Relaxed structures: Na4SnO3

Biaxial strain was applied to Na4SnO3 in the (100) plane. Positive strain is tensile. Indices refer to the conventional cell of the ordered crystal (Cc). The atoms and the rest of the lattice relaxed, so that the only stress is the imposed one.

Na4SnO3 (Cc), relaxed in r2SCAN (VASP):
{"group": "Cc", "cell": {"a": 5.785, "b": 16.585, "c": 5.851, "beta": 110.08}, "sites": [["Na", "4a", 0.0103, 0.4665, 0.2521], ["Na", "4a", 0.0427, 0.3592, 0.6918], ["Na", "4a", 0.4917, 0.2461, 0.7487], ["Na", "4a", 0.4929, 0.4563, 0.7201], ["O", "4a", 0.2337, 0.0619, 0.9627], ["O", "4a", 0.2557, 0.4344, 0.0117], ["O", "4a", 0.289, 0.3395, 0.4712], ["Sn", "4a", 0.49, 0.3572, 0.2492]]}

Na4SnO3 (Cc), relaxed in PBEsol+D3(BJ) (SIESTA):
{"group": "Cc", "cell": {"a": 5.744, "b": 16.206, "c": 5.812, "beta": 109.55}, "sites": [["Na", "4a", 0.0148, 0.4637, 0.2531], ["Na", "4a", 0.0357, 0.3555, 0.6977], ["Na", "4a", 0.4889, 0.2465, 0.7477], ["Na", "4a", 0.4933, 0.4556, 0.7207], ["O", "4a", 0.2385, 0.062, 0.965], ["O", "4a", 0.258, 0.4334, 0.0054], ["O", "4a", 0.283, 0.3385, 0.4705], ["Sn", "4a", 0.4939, 0.3539, 0.2474]]}

Na4SnO3 (Cc), -0.8% biaxial strain in the (100) plane, relaxed in r2SCAN (VASP):
{"group": "Cc", "cell": {"a": 5.802, "b": 16.46, "c": 5.802, "beta": 109.75}, "sites": [["Na", "4a", 0.0118, 0.4664, 0.2542], ["Na", "4a", 0.0419, 0.3583, 0.6934], ["Na", "4a", 0.489, 0.2451, 0.7454], ["Na", "4a", 0.4931, 0.456, 0.7219], ["O", "4a", 0.2345, 0.0625, 0.9635], ["O", "4a", 0.2577, 0.4345, 0.0109], ["O", "4a", 0.2876, 0.3393, 0.4701], ["Sn", "4a", 0.4905, 0.3566, 0.2481]]}

Na4SnO3 (Cc), -0.8% biaxial strain in the (100) plane, relaxed in PBEsol (VASP):
{"group": "Cc", "cell": {"a": 5.825, "b": 16.494, "c": 5.828, "beta": 109.67}, "sites": [["Na", "4a", 0.0121, 0.4654, 0.2531], ["Na", "4a", 0.0403, 0.3572, 0.6953], ["Na", "4a", 0.4908, 0.2461, 0.7478], ["Na", "4a", 0.4936, 0.4562, 0.7209], ["O", "4a", 0.2345, 0.0636, 0.9615], ["O", "4a", 0.2579, 0.4338, 0.0107], ["O", "4a", 0.2874, 0.3386, 0.4702], ["Sn", "4a", 0.4893, 0.3559, 0.248]]}

Na4SnO3 (Cc), -0.8% biaxial strain in the (100) plane, relaxed in PBEsol+D3(BJ) (SIESTA):
{"group": "Cc", "cell": {"a": 5.765, "b": 16.077, "c": 5.765, "beta": 109.24}, "sites": [["Na", "4a", 0.0156, 0.4636, 0.2529], ["Na", "4a", 0.0351, 0.3549, 0.6989], ["Na", "4a", 0.488, 0.2462, 0.7476], ["Na", "4a", 0.4932, 0.4553, 0.7217], ["O", "4a", 0.2388, 0.0626, 0.9651], ["O", "4a", 0.2591, 0.4336, 0.0048], ["O", "4a", 0.2823, 0.3383, 0.4702], ["Sn", "4a", 0.4939, 0.3534, 0.2463]]}

Na4SnO3 (Cc), -1.6% biaxial strain in the (100) plane, relaxed in r2SCAN (VASP):
{"group": "Cc", "cell": {"a": 5.821, "b": 16.327, "c": 5.755, "beta": 109.46}, "sites": [["Na", "4a", 0.0072, 0.0443, 0.778], ["Na", "4a", 0.0109, 0.2546, 0.7533], ["Na", "4a", 0.459, 0.1424, 0.8048], ["Na", "4a", 0.4872, 0.0341, 0.2464], ["O", "4a", 0.2135, 0.1608, 0.0303], ["O", "4a", 0.241, 0.0654, 0.49], ["O", "4a", 0.2654, 0.4368, 0.5365], ["Sn", "4a", 0.0098, 0.1441, 0.2531]]}

Na4SnO3 (Cc), -1.6% biaxial strain in the (100) plane, relaxed in PBEsol (VASP):
{"group": "Cc", "cell": {"a": 5.843, "b": 16.361, "c": 5.781, "beta": 109.38}, "sites": [["Na", "4a", 0.0065, 0.0441, 0.778], ["Na", "4a", 0.0098, 0.254, 0.7523], ["Na", "4a", 0.4605, 0.1435, 0.8037], ["Na", "4a", 0.4868, 0.0349, 0.2466], ["O", "4a", 0.2136, 0.1615, 0.0303], ["O", "4a", 0.2409, 0.0661, 0.4902], ["O", "4a", 0.2653, 0.4358, 0.5383], ["Sn", "4a", 0.0108, 0.1447, 0.2532]]}

Na4SnO3 (Cc), -1.6% biaxial strain in the (100) plane, relaxed in PBEsol+D3(BJ) (SIESTA):
{"group": "Cc", "cell": {"a": 5.787, "b": 15.948, "c": 5.719, "beta": 108.95}, "sites": [["Na", "4a", 0.0067, 0.045, 0.7778], ["Na", "4a", 0.0128, 0.2541, 0.7526], ["Na", "4a", 0.4655, 0.1454, 0.7999], ["Na", "4a", 0.4834, 0.0368, 0.2469], ["O", "4a", 0.2185, 0.1618, 0.03], ["O", "4a", 0.2399, 0.0662, 0.4957], ["O", "4a", 0.261, 0.4369, 0.5348], ["Sn", "4a", 0.0063, 0.1472, 0.2548]]}

Na4SnO3 (Cc), -2.4% biaxial strain in the (100) plane, relaxed in r2SCAN (VASP):
{"group": "Cc", "cell": {"a": 5.84, "b": 16.194, "c": 5.708, "beta": 109.19}, "sites": [["Na", "4a", 0.0074, 0.0444, 0.7774], ["Na", "4a", 0.0104, 0.254, 0.7516], ["Na", "4a", 0.4597, 0.1429, 0.8041], ["Na", "4a", 0.4866, 0.0348, 0.2474], ["O", "4a", 0.2145, 0.1609, 0.0305], ["O", "4a", 0.2401, 0.0652, 0.491], ["O", "4a", 0.2653, 0.4363, 0.5364], ["Sn", "4a", 0.0101, 0.1447, 0.2542]]}

Na4SnO3 (Cc), -2.4% biaxial strain in the (100) plane, relaxed in PBEsol (VASP):
{"group": "Cc", "cell": {"a": 5.861, "b": 16.228, "c": 5.734, "beta": 109.05}, "sites": [["Na", "4a", 0.0065, 0.0444, 0.7774], ["Na", "4a", 0.0107, 0.2543, 0.7523], ["Na", "4a", 0.4611, 0.1441, 0.8026], ["Na", "4a", 0.4855, 0.0352, 0.2462], ["O", "4a", 0.2145, 0.1619, 0.0304], ["O", "4a", 0.2396, 0.066, 0.4908], ["O", "4a", 0.2651, 0.4351, 0.5384], ["Sn", "4a", 0.0109, 0.1455, 0.2544]]}

Na4SnO3 (Cc), -2.4% biaxial strain in the (100) plane, relaxed in PBEsol+D3(BJ) (SIESTA):
{"group": "Cc", "cell": {"a": 5.808, "b": 15.818, "c": 5.672, "beta": 108.66}, "sites": [["Na", "4a", 0.0065, 0.0453, 0.7773], ["Na", "4a", 0.0133, 0.2546, 0.753], ["Na", "4a", 0.466, 0.1458, 0.7988], ["Na", "4a", 0.4827, 0.0371, 0.2468], ["O", "4a", 0.219, 0.162, 0.0299], ["O", "4a", 0.2391, 0.066, 0.4961], ["O", "4a", 0.2608, 0.4364, 0.5347], ["Sn", "4a", 0.0065, 0.1478, 0.2559]]}

Na4SnO3 (Cc), -2.4% biaxial strain in the (100) plane, other dimensions held, relaxed in r2SCAN (VASP):
{"group": "Cc", "cell": {"a": 5.766, "b": 16.194, "c": 5.708, "beta": 109.61}, "sites": [["Na", "4a", 0.0076, 0.0445, 0.7771], ["Na", "4a", 0.0111, 0.2539, 0.7521], ["Na", "4a", 0.4602, 0.1437, 0.8039], ["Na", "4a", 0.4877, 0.0346, 0.2485], ["O", "4a", 0.2146, 0.1607, 0.0307], ["O", "4a", 0.2407, 0.0655, 0.4921], ["O", "4a", 0.264, 0.4372, 0.5347], ["Sn", "4a", 0.008, 0.1446, 0.2534]]}

Na4SnO3 (Cc), -2.4% biaxial strain in the (100) plane, other dimensions held, relaxed in PBEsol (VASP):
{"group": "Cc", "cell": {"a": 5.791, "b": 16.228, "c": 5.734, "beta": 109.54}, "sites": [["Na", "4a", 0.0065, 0.0446, 0.777], ["Na", "4a", 0.0113, 0.2544, 0.7531], ["Na", "4a", 0.462, 0.1448, 0.8025], ["Na", "4a", 0.4866, 0.0349, 0.2476], ["O", "4a", 0.2143, 0.1614, 0.0303], ["O", "4a", 0.2405, 0.0662, 0.4919], ["O", "4a", 0.2637, 0.4362, 0.5366], ["Sn", "4a", 0.0089, 0.1453, 0.2534]]}

Na4SnO3 (Cc), -2.4% biaxial strain in the (100) plane, other dimensions held, relaxed in PBEsol+D3(BJ) (SIESTA):
{"group": "Cc", "cell": {"a": 5.728, "b": 15.818, "c": 5.672, "beta": 109.1}, "sites": [["Na", "4a", 0.0068, 0.0453, 0.7772], ["Na", "4a", 0.0128, 0.2542, 0.753], ["Na", "4a", 0.4674, 0.1468, 0.7988], ["Na", "4a", 0.484, 0.0368, 0.2484], ["O", "4a", 0.2187, 0.1616, 0.0296], ["O", "4a", 0.2402, 0.0663, 0.4972], ["O", "4a", 0.2596, 0.4375, 0.5332], ["Sn", "4a", 0.0044, 0.1477, 0.2551]]}
